Relaxed structures: CrSn2

The outermost plane of Cr on both faces of a (0001) film of CrSn2 was replaced by Mo or W. The film has 9 atoms in its cell. They relaxed, at the in-plane lattice that an earlier step gave it.

A (0001) film of CrSn2, about 7 Å thick, spin-polarized, relaxed in PBEsol (GPAW):
9
Lattice="5.2481 0 0 -2.6241 4.545 0 0 0 17.9569" pbc="T T F"
Sn -0.049 1.575 6.351
Sn 2.673 2.97 6.351
Cr 2.624 0 6.735
Sn 1.303 0.752 8.978
Cr -1.312 2.273 8.978
Sn 1.322 3.793 8.978
Cr 1.312 2.273 11.222
Sn 3.908 0.83 11.606
Sn -1.284 3.715 11.606

A (0001) film of CrSn2, about 7 Å thick, with Mo for the outermost Cr, spin-polarized, relaxed in PBEsol (GPAW):
9
Lattice="5.2481 0 0 -2.6241 4.545 0 0 0 18.2778" pbc="T T F"
Sn -0.051 1.558 6.507
Sn 2.675 2.987 6.507
Mo 2.624 0 6.957
Sn 1.304 0.753 9.139
Cr -1.312 2.273 9.139
Sn 1.32 3.792 9.139
Mo 1.312 2.273 11.321
Sn 3.924 0.823 11.77
Sn -1.3 3.722 11.77

A (0001) film of CrSn2, about 7 Å thick, with W for the outermost Cr, spin-polarized, relaxed in PBEsol (GPAW):
9
Lattice="5.2481 0 0 -2.6241 4.545 0 0 0 18.2778" pbc="T T F"
Sn -0.056 1.556 6.489
Sn 2.68 2.99 6.489
W 2.624 0 6.952
Sn 1.301 0.751 9.139
Cr -1.312 2.273 9.139
Sn 1.323 3.794 9.139
W 1.312 2.273 11.326
Sn 3.929 0.826 11.789
Sn -1.305 3.719 11.789
